Relaxed structures: Bi2Te2S

Sheets with different numbers of (0001) layers were taken from layered Bi2Te2S, stacked as in the bulk. Each sheet stands free in vacuum, and its atoms and in-plane lattice relaxed.

A sheet of Bi2Te2S (R-3m), 2 layers, relaxed in PBE+D3(BJ) (GPAW):
10
Lattice="4.2293 0 0 -2.1147 3.6627 0 0 0 29.7833" pbc="T T F"
Te 0 2.442 6.465
Bi 2.115 1.221 8.258
S 0 0 9.986
Bi 0 2.442 11.707
Te 2.115 1.221 13.507
Te 0 0 16.276
Bi 0 2.442 18.077
S 2.115 1.221 19.798
Bi 0 0 21.525
Te 0 2.442 23.318
